Relaxed structures: ScInN2

A uniaxial stress strained ScInN2 along [001]. Positive strain is tensile. The atoms and the rest of the lattice relaxed, so that the only stress is the imposed one.

ScInN2 (Pmn21), relaxed in r2SCAN+D3(BJ) (our DFT code):
{"group": "Pmn2_1", "cell": {"a": 3.491, "b": 6.917, "c": 4.917}, "sites": [["In", "2a", 0, 0.8702, 0.9989], ["N", "2a", 0, 0.1308, 0.7577], ["N", "2a", 0, 0.6157, 0.7409], ["Sc", "2a", 0, 0.3775, 0.0024]]}

ScInN2 (Pmn21), relaxed in LDA (CP2K):
{"group": "Pmn2_1", "cell": {"a": 3.469, "b": 6.857, "c": 4.879}, "sites": [["In", "2a", 0, 0.8687, 0.9995], ["N", "2a", 0, 0.1314, 0.7594], ["N", "2a", 0, 0.6141, 0.7387], ["Sc", "2a", 0, 0.3785, 0.0024]]}

ScInN2 (Pmn21), +0.8% uniaxial strain along [001], relaxed in r2SCAN (our DFT code):
{"group": "Pmn2_1", "cell": {"a": 3.491, "b": 6.916, "c": 4.973}, "sites": [["In", "2a", 0, 0.8704, 0.999], ["N", "2a", 0, 0.131, 0.7576], ["N", "2a", 0, 0.6158, 0.741], ["Sc", "2a", 0, 0.3776, 0.0023]]}

ScInN2 (Pmn21), +0.8% uniaxial strain along [001], relaxed in PBEsol (our DFT code):
{"group": "Pmn2_1", "cell": {"a": 3.478, "b": 6.881, "c": 4.949}, "sites": [["In", "2a", 0, 0.8697, 0.9992], ["N", "2a", 0, 0.1314, 0.7584], ["N", "2a", 0, 0.615, 0.74], ["Sc", "2a", 0, 0.3782, 0.0025]]}

ScInN2 (Pmn21), +0.8% uniaxial strain along [001], relaxed in r2SCAN+D3(BJ) (our DFT code):
{"group": "Pmn2_1", "cell": {"a": 3.48, "b": 6.892, "c": 4.957}, "sites": [["In", "2a", 0, 0.8703, 0.999], ["N", "2a", 0, 0.1309, 0.7576], ["N", "2a", 0, 0.6158, 0.741], ["Sc", "2a", 0, 0.3776, 0.0024]]}

ScInN2 (Pmn21), +0.8% uniaxial strain along [001], relaxed in LDA (CP2K):
{"group": "Pmn2_1", "cell": {"a": 3.458, "b": 6.832, "c": 4.918}, "sites": [["In", "2a", 0, 0.8688, 0.9996], ["N", "2a", 0, 0.1315, 0.7592], ["N", "2a", 0, 0.6142, 0.7388], ["Sc", "2a", 0, 0.3786, 0.0024]]}

ScInN2 (Pmn21), +1.6% uniaxial strain along [001], relaxed in r2SCAN (our DFT code):
{"group": "Pmn2_1", "cell": {"a": 3.48, "b": 6.892, "c": 5.012}, "sites": [["In", "2a", 0, 0.8705, 0.9991], ["N", "2a", 0, 0.1312, 0.7575], ["N", "2a", 0, 0.6159, 0.7411], ["Sc", "2a", 0, 0.3778, 0.0023]]}

ScInN2 (Pmn21), +1.6% uniaxial strain along [001], relaxed in PBEsol (our DFT code):
{"group": "Pmn2_1", "cell": {"a": 3.467, "b": 6.857, "c": 4.989}, "sites": [["In", "2a", 0, 0.8698, 0.9993], ["N", "2a", 0, 0.1316, 0.7582], ["N", "2a", 0, 0.6151, 0.7401], ["Sc", "2a", 0, 0.3783, 0.0024]]}

ScInN2 (Pmn21), +1.6% uniaxial strain along [001], relaxed in r2SCAN+D3(BJ) (our DFT code):
{"group": "Pmn2_1", "cell": {"a": 3.469, "b": 6.869, "c": 4.996}, "sites": [["In", "2a", 0, 0.8704, 0.9991], ["N", "2a", 0, 0.1311, 0.7575], ["N", "2a", 0, 0.6159, 0.7411], ["Sc", "2a", 0, 0.3777, 0.0023]]}

ScInN2 (Pmn21), +1.6% uniaxial strain along [001], relaxed in LDA (CP2K):
{"group": "Pmn2_1", "cell": {"a": 3.448, "b": 6.808, "c": 4.957}, "sites": [["In", "2a", 0, 0.869, 0.9997], ["N", "2a", 0, 0.1317, 0.7591], ["N", "2a", 0, 0.6143, 0.7389], ["Sc", "2a", 0, 0.3788, 0.0023]]}

ScInN2 (Pmn21), +2.4% uniaxial strain along [001], relaxed in r2SCAN (our DFT code):
{"group": "Pmn2_1", "cell": {"a": 3.47, "b": 6.869, "c": 5.052}, "sites": [["In", "2a", 0, 0.8706, 0.9992], ["N", "2a", 0, 0.1313, 0.7574], ["N", "2a", 0, 0.616, 0.7412], ["Sc", "2a", 0, 0.3779, 0.0022]]}

ScInN2 (Pmn21), +2.4% uniaxial strain along [001], relaxed in PBEsol (our DFT code):
{"group": "Pmn2_1", "cell": {"a": 3.457, "b": 6.833, "c": 5.028}, "sites": [["In", "2a", 0, 0.8699, 0.9994], ["N", "2a", 0, 0.1317, 0.7581], ["N", "2a", 0, 0.6152, 0.7402], ["Sc", "2a", 0, 0.3785, 0.0024]]}

ScInN2 (Pmn21), +2.4% uniaxial strain along [001], relaxed in r2SCAN+D3(BJ) (our DFT code):
{"group": "Pmn2_1", "cell": {"a": 3.459, "b": 6.845, "c": 5.035}, "sites": [["In", "2a", 0, 0.8705, 0.9992], ["N", "2a", 0, 0.1312, 0.7574], ["N", "2a", 0, 0.616, 0.7412], ["Sc", "2a", 0, 0.3778, 0.0022]]}

ScInN2 (Pmn21), +2.4% uniaxial strain along [001], relaxed in LDA (CP2K):
{"group": "Pmn2_1", "cell": {"a": 3.437, "b": 6.785, "c": 4.996}, "sites": [["In", "2a", 0, 0.8691, 0.9998], ["N", "2a", 0, 0.1319, 0.7589], ["N", "2a", 0, 0.6145, 0.739], ["Sc", "2a", 0, 0.3789, 0.0022]]}

ScInN2 (Pmn21), +2.4% uniaxial strain along [001], other dimensions held, relaxed in r2SCAN (our DFT code):
{"group": "Pmn2_1", "cell": {"a": 3.502, "b": 6.94, "c": 5.052}, "sites": [["In", "2a", 0, 0.8707, 0.999], ["N", "2a", 0, 0.1314, 0.7576], ["N", "2a", 0, 0.6159, 0.7413], ["Sc", "2a", 0, 0.3778, 0.0021]]}

ScInN2 (Pmn21), +2.4% uniaxial strain along [001], other dimensions held, relaxed in PBEsol (our DFT code):
{"group": "Pmn2_1", "cell": {"a": 3.489, "b": 6.905, "c": 5.028}, "sites": [["In", "2a", 0, 0.8701, 0.9992], ["N", "2a", 0, 0.1318, 0.7583], ["N", "2a", 0, 0.615, 0.7403], ["Sc", "2a", 0, 0.3785, 0.0023]]}

ScInN2 (Pmn21), +2.4% uniaxial strain along [001], other dimensions held, relaxed in r2SCAN+D3(BJ) (our DFT code):
{"group": "Pmn2_1", "cell": {"a": 3.491, "b": 6.917, "c": 5.035}, "sites": [["In", "2a", 0, 0.8706, 0.999], ["N", "2a", 0, 0.1313, 0.7575], ["N", "2a", 0, 0.6159, 0.7412], ["Sc", "2a", 0, 0.3778, 0.0022]]}

ScInN2 (Pmn21), +2.4% uniaxial strain along [001], other dimensions held, relaxed in LDA (CP2K):
{"group": "Pmn2_1", "cell": {"a": 3.469, "b": 6.857, "c": 4.996}, "sites": [["In", "2a", 0, 0.8693, 0.9996], ["N", "2a", 0, 0.132, 0.7591], ["N", "2a", 0, 0.6143, 0.7391], ["Sc", "2a", 0, 0.3789, 0.0021]]}
